Relaxed structures: GaAl4N5

The amount of O in GaAl4N5 was varied, by putting it in place of one N atom (site 1 of 5) in cells of 40 and 10 atoms. In each cell the atoms and the lattice relaxed.

O substituting for N (site 1 of 5) in GaAl4N5 (R3m), 5% O, relaxed in PBEsol (VASP):
{"group": "R3m", "cell": {"a": 6.227, "c": 38.216}, "sites": [["Al", "3a", 0, 0, 0.2995], ["Al", "3a", 0, 0, 0.5012], ["Al", "3a", 0, 0, 0.6988], ["Al", "3a", 0, 0, 0.9006], ["Al", "9b", 0.0003, 0.5002, 0.2997], ["Al", "9b", 0.0083, 0.5042, 0.5016], ["Al", "9b", 0.1668, 0.3336, 0.2339], ["Al", "9b", 0.1671, 0.3342, 0.0319], ["Ga", "3a", 0, 0, 0.0968], ["Ga", "9b", 0.1673, 0.3346, 0.4333], ["N", "3a", 0, 0, 0.3493], ["N", "3a", 0, 0, 0.5506], ["N", "3a", 0, 0, 0.7484], ["N", "3a", 0, 0, 0.9501], ["N", "9b", 0.001, 0.5005, 0.1512], ["N", "9b", 0.1668, 0.3335, 0.6829], ["N", "9b", 0.1668, 0.3336, 0.2834], ["N", "9b", 0.1669, 0.3337, 0.8839], ["N", "9b", 0.1679, 0.3358, 0.0818], ["O", "3a", 0, 0, 0.1536]]}

O substituting for N (site 1 of 5) in GaAl4N5 (R3m), 20% O, spin-polarized, relaxed in PBEsol (VASP):
10
Lattice="-3.0936 0 0 -1.5468 -2.6792 0 1.5468 0.8931 14.0109" pbc="T T T"
O -3.094 -1.786 0.067
Al 0 0 0.475
N 0 0 2.356
Al -1.547 -0.893 3.018
N -1.547 -0.893 4.895
Al -3.094 -1.786 5.55
N -3.094 -1.786 7.43
Al 0 0 8.079
N 0 0 9.956
Ga -1.547 -0.893 10.716
